Relaxed structures: PtSn4

In PtSn4, every Sn atom was replaced by Al or Pb. Each began in the structure of PtSn4, and the atoms and the lattice relaxed within its symmetry.

PtAl4 (Ccce), unstable to distortion according to a learned potential, relaxed in PBEsol (GPAW):
{"group": "Ccce", "origin": 2, "cell": {"a": 5.498, "b": 11.59, "c": 5.499}, "sites": [["Al", "16i", 0.1878, 0.1127, 0.5562], ["Pt", "4a", 0, 0.25, 0.25]]}
